Computed properties of Y4FeNi3 (I4/mmm)

This crystal was modelled from Y4RuNi3 (P4/mmm) by rearranging the Ni and Ru atoms into a pattern of space group I4/mmm, then replacing Ru by Fe.

How was it computed?
Our DFT code relaxed the cell in r2SCAN, with our DFT code's soft PAW datasets, plane waves to 500 eV, Gaussian smearing of 0.1 eV. A copy was also relaxed with the hybrid HSE06 (our DFT code) and PBEsol (our DFT code).

Computing times, on virtual CPUs of a shared AMD EPYC server
Method | k-points | One run
r2SCAN (our DFT code) | 7×7×7 | 1.7 min on 2 CPUs
PBEsol (our DFT code) | 7×7×7 | 1.9 min on 1 CPU
mBEEF (VASP) | 7×7×7 | not given
r2SCAN+rVV10 (our DFT code) | 7×7×7 | 2.8 min on 6 CPUs
HSE06 (our DFT code) | 7×7×7 | 2.4 min on 16 CPUs
One run is the wall time to compute the 16-atom cell from scratch, at fixed geometry with those k-points, plus any analysis of its bands, orbitals and charges, which differs between methods.

The properties listed below are for a state with no moment on Fe or Ni. HSE06 tends to make a metal's bands too wide and its moments too large, so a GGA is often nearer to measurement. The density of states is a broadened average over interpolated bands, and can be 20% or more from the value at the Fermi level itself.

Where are the atoms?
data_Y4FeNi3
_symmetry_space_group_name_H-M 'I4/mmm'
_symmetry_Int_Tables_number 139
_cell_length_a 4.743
_cell_length_b 4.743
_cell_length_c 26.904
_cell_angle_alpha 90
_cell_angle_beta 90
_cell_angle_gamma 90
loop_
_atom_site_label
_atom_site_fract_x
_atom_site_fract_y
_atom_site_fract_z
Ni1 0 0 0.4375
Ni2 0 0 0.0613
Ni3 0 0 0.1882
Fe1 0 0 0.3136
Y1 0 0.5 0
Y2 0 0.5 0.1256
Y3 0 0.5 0.25

What does the calculation predict?
Property | Method and value
Formation energy (eV/atom) | r2SCAN gives −0.113, HSE06 gives −0.082, PBEsol gives −0.206
Volume per atom (Å³) | r2SCAN gives 18.91, HSE06 gives 19.06, PBEsol gives 18.26
Bulk modulus (GPa) | PBEsol gives 96
Density of states within 0.4 eV of E_F (states/eV per atom) | r2SCAN gives 0.70, HSE06 gives 0.53, PBEsol gives 0.79
Shear modulus (GPa) | PBEsol gives 39
Debye temperature from elasticity (K) | PBEsol gives 307

It has no band gap in r2SCAN, and the states at the Fermi level are mainly Y d, Ni d and Fe d. It has none in HSE06 either. The machine-learned potential SevenNet-l3i5 disagrees on the shear modulus, giving 16 GPa.

What is known of its stability?
At 0 K, PBEsol finds no imaginary vibration at the zone centre.